TaFeRh2 (P4/mmm)

This crystal was built from TaRuRh2 (P4/mmm) by replacing Ru by Fe.

We optimised the atoms and lattice with plane-wave PBEsol in our DFT code, keeping the symmetry. For comparison we relaxed it with the hybrid HSE06 (our DFT code), the machine-learned potential MACE-MPA-0 and r2SCAN (VASP).

Computing times, on virtual CPUs of a shared AMD EPYC server
Method | k-points | One run
PBEsol (our DFT code) | 10×10×10 | 48 s on 1 CPU
r2SCAN (VASP) | 10×10×10 | not given
HSE06 (our DFT code) | 8×8×8 | 41 s on 6 CPUs
HISS (our DFT code) | 8×8×8 | 67 s on 6 CPUs
RPA@PBEsol (VASP) | n/a | not given
MACE-MPA-0 | n/a | under 1 s on 1 CPU
PBEsol+DMFT (w2dynamics) | 16×16×16 | not given
One run is the wall time to compute the 4-atom cell from scratch, at fixed geometry with those k-points, plus any analysis of its bands, orbitals and charges, which differs between methods. The RPA's time for a cell covers about twenty starts of its program, on the primitive cell and several k-meshes, which count as one run. DMFT's k-points and times are for primitive cells, which can have fewer atoms, and one run covers its bands and all the iterations of its loop.

HSE06 tends to make a metal's bands too wide and its moments too large, so a GGA is often nearer to measurement. The density of states is a broadened average over interpolated bands, and can be 20% or more from the value at the Fermi level itself. Bulk TaFeRh2 was computed with parallel spins. At its relaxed geometry under PBEsol, the lower of two antiparallel starts ends within 15 meV per magnetic atom, so the true order is left open.

The crystal is tetragonal (P4/mmm). Its primitive cell in extended XYZ format, in Å:
4
Lattice="3.8264 0 0 0 3.8264 0 0 0 3.7329" pbc="T T T"
Fe 1.913 1.913 0
Rh 0 1.913 1.866
Rh 1.913 0 1.866
Ta 0 0 0

Property | Method and value
Formation energy (eV/atom) | PBEsol gives −0.429, MACE-MPA-0 gives −0.429
Spin moment per atom (μB) | PBEsol gives 0.42, HSE06 gives 0.71, r2SCAN gives 0.68
Volume per atom (Å³) | PBEsol gives 13.66, MACE-MPA-0 gives 14.29
Bulk modulus (GPa) | PBEsol gives 240, MACE-MPA-0 gives 241
Density of states at E_F (states/eV per atom) | PBEsol gives 0.83, HSE06 gives 0.23, r2SCAN gives 0.45
Shear modulus (GPa) | PBEsol gives 133, MACE-MPA-0 gives 113
Debye temperature from elasticity (K) | PBEsol gives 436, MACE-MPA-0 gives 407
Highest phonon at Γ (cm⁻¹) | PBEsol gives 243, MACE-MPA-0 gives 207

It has no band gap in PBEsol, and the states at the Fermi level are mainly Fe d and Rh d. It has none in HSE06 or HISS either. Dynamical mean-field theory (PBEsol+DMFT in w2dynamics; U = 6.6 eV and J = 0.82 eV on Fe d; U = 4.5 eV and J = 0.67 eV on Rh d) describes the paramagnet at 600 K. Such results depend on U and J. The paramagnet is a metal whose quasiparticles are damped, so its mass enhancement is rough. It has a mass enhancement of 2.7 and unscreened d moments of up to 1.4 μB.

At 0 K, PBEsol finds no imaginary vibration at the zone centre. The RPA's numerical error is about 5 meV per atom in a crystal with a clear gap and 15 in one without (40 in a magnetic metal), or at times three times that, so it doesn't resolve smaller differences. Its formation energies count from magnetic elements whose own energies can be 0.1 to 0.2 eV per atom off. In RPA@PBEsol (VASP), at the PBEsol geometry and so with some strain energy, this crystal's formation energy from the elements is −0.413 eV/atom.